VPt4Se10 (C2/m)

This crystal was derived from TaPt4Se10 (C2/m; itself made from PtSe2 by substitution) by replacing Ta by V.

Method
VASP relaxed the cell in r2SCAN+rVV10, with PBE PAW potentials (V_sv, Se, Pt), a 500 eV cutoff, Gaussian smearing of 0.1 eV. A copy was also relaxed with rev-vdW-DF2 (VASP).

Computing times, on virtual CPUs of a shared Intel Xeon server
Method | k-points | One run
r2SCAN+rVV10 (VASP) | 9×9×2 | not given
rev-vdW-DF2 (VASP) | 9×9×2 | not given
MVS (VASP) | 9×9×2 | not given
PBEsol+DMFT (w2dynamics) | 10×10×2 | 15 min on 16 CPUs
One run is the wall time to compute the 15-atom cell from scratch, at fixed geometry with those k-points, plus any analysis of its bands, orbitals and charges, which differs between methods. DMFT's k-points and times are for primitive cells, which can have fewer atoms, and one run covers its bands and all the iterations of its loop.

A machine-learned potential finds that this structure, once disturbed, distorts and gains at least 6 meV per atom. r2SCAN+rVV10 tends to overstate a metal's moments. The density of states is a broadened average over interpolated bands, and can be 20% or more from the value at the Fermi level itself. The spins were started parallel, and another order may lie lower.

Structure
The crystal is monoclinic (C2/m). Its primitive cell in POSCAR format:
VPt4Se10
1.0
6.2424 -1.8457 -0.2678
6.2424 1.8457 -0.2678
-1.6418 0 13.778
Se V Pt
10 1 4
Direct
0.4642 0.4642 0.8146
0.7302 0.7302 0.7857
0.8645 0.8645 0.0133
0.1355 0.1355 0.9867
0.2698 0.2698 0.2143
0.5358 0.5358 0.1854
0.669 0.669 0.4169
0.9324 0.9324 0.3822
0.0676 0.0676 0.6178
0.331 0.331 0.5831
0.5 0.5 0
0.6994 0.6994 0.6011
0.0978 0.0978 0.8016
0.9022 0.9022 0.1984
0.3006 0.3006 0.3989

Properties
Property | Method and value
Formation energy (eV/atom) | r2SCAN+rVV10 gives −0.502, rev-vdW-DF2 gives −0.404
Spin moment per atom (μB) | r2SCAN+rVV10 gives 0.10, rev-vdW-DF2 gives 0.10
Volume per atom (Å³) | r2SCAN+rVV10 gives 21.06, rev-vdW-DF2 gives 20.74
Density of states within 0.4 eV of E_F (states/eV per atom) | r2SCAN+rVV10 gives 0.27, rev-vdW-DF2 gives 0.37

It has no band gap in r2SCAN+rVV10, and the states at the Fermi level are mainly Se p and V d. Dynamical mean-field theory (PBEsol+DMFT in w2dynamics; U = 4.9 eV and J = 0.64 eV on V d; a static U of 3 eV on Se p) describes the paramagnet at 600 K. Such results depend on U and J, and some true Mott insulators stay metals. The paramagnet is a metal whose quasiparticles are damped, so its mass enhancement is rough. It has a mass enhancement of 2.9 and unscreened d moments of up to 1.8 μB.